Relaxed structures: TaWSe2Te2

In TaWSe2Te2, one W atom in 4 was replaced by Al, V or Nb. All runs used one cell of 24 atoms, in which the atoms and the lattice relaxed.

Al substituting for W in TaWSe2Te2 (P-6m2), 1 in 4, relaxed in rev-vdW-DF2 (VASP):
24
Lattice="6.9774 0.0571 -0.0301 -3.4393 6.0701 0.0295 -0.0566 0.0314 13.471" pbc="T T T"
Al -0.604 2.394 0.189
Te 1.508 1.168 1.488
Te 3.521 4.087 1.833
Te 5.05 0.939 2.012
Te 0.037 4.291 2.044
Se 0.013 2.03 5.041
Se 3.48 2.056 5.056
Se -1.715 5.085 5.086
Se 1.774 5.098 5.134
Ta 1.725 1.042 6.727
Ta 5.272 1.126 6.714
Ta -0.013 3.999 6.744
Ta 3.567 4.063 6.732
Se 0.028 2.022 8.434
Se 3.499 2.048 8.388
Se -1.7 5.073 8.417
Se 1.78 5.095 8.36
Te 1.961 0.904 11.519
Te 5.319 1.027 11.565
Te 0.09 4.032 11.587
Te 3.483 4.108 11.596
W 3.567 2.115 13.439
W -1.73 4.979 13.471
W 1.745 5.116 13.466

V substituting for W in TaWSe2Te2 (P-6m2), 1 in 4, relaxed in rev-vdW-DF2 (VASP):
{"group": "P-6m2", "cell": {"a": 6.973, "c": 13.499}, "sites": [["Se", "2g", 0, 0, 0.375], ["Se", "6n", 0.0011, 0.5006, 0.3768], ["Ta", "1f", "2/3", "1/3", 0.5], ["Ta", "3k", 0.1646, 0.3293, 0.5], ["Te", "2i", "2/3", "1/3", 0.1469], ["Te", "6n", 0.1652, 0.3304, 0.1319], ["V", "1a", 0, 0, 0], ["W", "3j", 0.5119, 0.0239, 0]]}

Nb substituting for W in TaWSe2Te2 (P-6m2), 1 in 4, relaxed in rev-vdW-DF2 (VASP):
{"group": "P-6m2", "cell": {"a": 6.987, "c": 13.557}, "sites": [["Nb", "1a", 0, 0, 0], ["Se", "2g", 0, 0, 0.3777], ["Se", "6n", 0.5003, 0.0007, 0.3768], ["Ta", "1f", "2/3", "1/3", 0.5], ["Ta", "3k", 0.1676, 0.3352, 0.5], ["Te", "2i", "2/3", "1/3", 0.125], ["Te", "6n", 0.1674, 0.3348, 0.142], ["W", "3j", 0.0309, 0.5155, 0]]}
